Relaxed structures: MgCd2ZnS4

One point defect at a time was put into MgCd2ZnS4: S vacancy (next to 3 Cd and 1 Zn); S vacancy (next to 1 Mg and 3 Zn). The perfect cell has 32 atoms. Its lattice was held, and the atoms relaxed.

MgCd2ZnS4 (P3m1), relaxed in r2SCAN+D3(BJ):
{"group": "P3m1", "cell": {"a": 4.006, "c": 13.162}, "sites": [["Cd", "1a", 0, 0, 0.2425], ["Cd", "1c", "2/3", "1/3", 0.5068], ["Mg", "1c", "2/3", "1/3", 0.9917], ["S", "1a", 0, 0, 0.0507], ["S", "1a", 0, 0, 0.5782], ["S", "1c", "2/3", "1/3", 0.3152], ["S", "1c", "2/3", "1/3", 0.8061], ["Zn", "1a", 0, 0, 0.7547]]}

A neutral S vacancy (next to 3 Cd and 1 Zn) in MgCd2ZnS4 (P3m1), 32-atom cell, relaxed in r2SCAN:
{"group": "P3m1", "cell": {"a": 8.058, "c": 13.219}, "sites": [["Cd", "1a", 0, 0, 0.5102], ["Cd", "1c", "2/3", "1/3", 0.2359], ["Cd", "3d", 0.1681, 0.3362, 0.2488], ["Cd", "3d", 0.5343, 0.0686, 0.5139], ["Mg", "1a", 0, 0, 0.9929], ["Mg", "3d", 0.006, 0.503, 0.9914], ["S", "1a", 0, 0, 0.3159], ["S", "1a", 0, 0, 0.8043], ["S", "1c", "2/3", "1/3", 0.0414], ["S", "3d", 0.0007, 0.5004, 0.8021], ["S", "3d", 0.1667, 0.3334, 0.0525], ["S", "3d", 0.1723, 0.3447, 0.5694], ["S", "3d", 0.5035, 0.0071, 0.3173], ["Zn", "1c", "2/3", "1/3", 0.7907], ["Zn", "3d", 0.1628, 0.3255, 0.7432]]}

A neutral S vacancy (next to 3 Cd and 1 Zn) in MgCd2ZnS4 (P3m1), 32-atom cell, relaxed in PBEsol:
{"group": "P3m1", "cell": {"a": 8.006, "c": 13.12}, "sites": [["Cd", "1a", 0, 0, 0.5106], ["Cd", "1c", "2/3", "1/3", 0.2358], ["Cd", "3d", 0.168, 0.3361, 0.2497], ["Cd", "3d", 0.5342, 0.0684, 0.5134], ["Mg", "1a", 0, 0, 0.9934], ["Mg", "3d", 0.0062, 0.5031, 0.9913], ["S", "1a", 0, 0, 0.3165], ["S", "1a", 0, 0, 0.8037], ["S", "1c", "2/3", "1/3", 0.0422], ["S", "3d", 0.0015, 0.5008, 0.8009], ["S", "3d", 0.1667, 0.3335, 0.0543], ["S", "3d", 0.1726, 0.3451, 0.5684], ["S", "3d", 0.5038, 0.0076, 0.3176], ["Zn", "1c", "2/3", "1/3", 0.7889], ["Zn", "3d", 0.1628, 0.3256, 0.7429]]}

A neutral S vacancy (next to 3 Cd and 1 Zn) in MgCd2ZnS4 (P3m1), 32-atom cell, relaxed in r2SCAN+D3(BJ):
{"group": "P3m1", "cell": {"a": 8.013, "c": 13.162}, "sites": [["Cd", "1a", 0, 0, 0.5097], ["Cd", "1c", "2/3", "1/3", 0.2354], ["Cd", "3d", 0.1685, 0.3371, 0.2489], ["Cd", "3d", 0.5352, 0.0705, 0.515], ["Mg", "1a", 0, 0, 0.9932], ["Mg", "3d", 0.0059, 0.503, 0.9908], ["S", "1a", 0, 0, 0.3157], ["S", "1a", 0, 0, 0.8045], ["S", "1c", "2/3", "1/3", 0.0412], ["S", "3d", 0.0011, 0.5005, 0.8015], ["S", "3d", 0.1669, 0.3337, 0.0527], ["S", "3d", 0.1727, 0.3454, 0.5691], ["S", "3d", 0.5038, 0.0076, 0.3185], ["Zn", "1c", "2/3", "1/3", 0.7885], ["Zn", "3d", 0.1628, 0.3255, 0.7431]]}

A neutral S vacancy (next to 1 Mg and 3 Zn) in MgCd2ZnS4 (P3m1), 32-atom cell, relaxed in r2SCAN:
31
Lattice="4.0292 -6.9788 0 -8.0584 0 0 0 0 -13.2187" pbc="T T T"
Mg -2.119 -5.9 -13.129
Mg 1.945 -5.842 -13.138
Mg -4.165 -2.354 -13.13
Mg -0.252 -2.456 -12.789
S -1.992 -5.825 -10.691
S 1.993 -5.816 -10.652
S -4.032 -2.284 -10.691
Zn -1.429 -3.128 -10.289
Zn -3.992 -6.533 -9.863
Zn -5.641 -3.666 -9.86
Zn -4.148 -0.055 -9.912
S -1.955 -3.442 -7.839
S 0.007 -6.962 -7.596
S -4.009 -6.944 -7.621
S -6.012 -3.471 -7.62
Cd -1.988 -5.701 -6.718
Cd -3.927 -2.342 -6.716
Cd -0.03 -2.332 -6.714
Cd 2.02 -5.8 -6.637
S -2.086 -5.835 -4.176
S -4.093 -2.358 -4.174
S -0.057 -2.346 -4.185
S 1.995 -5.813 -4.106
Cd -2.069 -3.508 -3.2
Cd -4.082 -0.016 -3.243
Cd 1.938 -3.476 -3.135
Cd -0.038 -0.053 -3.137
S -2.175 -3.569 -0.685
S -4.103 -0.029 -0.697
S 1.82 -3.488 -0.585
S -0.108 -0.148 -0.587

A neutral S vacancy (next to 1 Mg and 3 Zn) in MgCd2ZnS4 (P3m1), 32-atom cell, relaxed in PBEsol:
31
Lattice="4.0032 -6.9337 0 -8.0064 0 0 0 0 -13.1204" pbc="T T T"
Mg 1.946 -5.795 -13.063
Mg -2.097 -5.852 -13.042
Mg -4.128 -2.336 -13.042
Mg -0.243 -2.436 -12.638
S -1.969 -5.761 -10.597
S 1.977 -5.78 -10.576
S -3.983 -2.272 -10.597
Zn -1.513 -3.172 -10.197
Zn -3.969 -6.515 -9.799
Zn -5.631 -3.63 -9.796
Zn -4.092 -0.038 -9.84
S -1.96 -3.43 -7.768
S -3.986 -6.908 -7.559
S -5.98 -3.45 -7.557
S 0.008 -6.917 -7.531
Cd -1.982 -5.677 -6.661
Cd -3.915 -2.325 -6.659
Cd -0.039 -2.325 -6.669
Cd 2.011 -5.763 -6.585
S -0.054 -2.329 -4.161
S -2.07 -5.794 -4.142
S 1.991 -5.771 -4.075
S -4.063 -2.342 -4.141
Cd -2.049 -3.481 -3.183
Cd -4.049 -0.012 -3.231
Cd 1.926 -3.448 -3.117
Cd -0.033 -0.054 -3.118
S -2.139 -3.532 -0.689
S -4.068 -0.023 -0.71
S 1.806 -3.449 -0.592
S -0.094 -0.156 -0.593
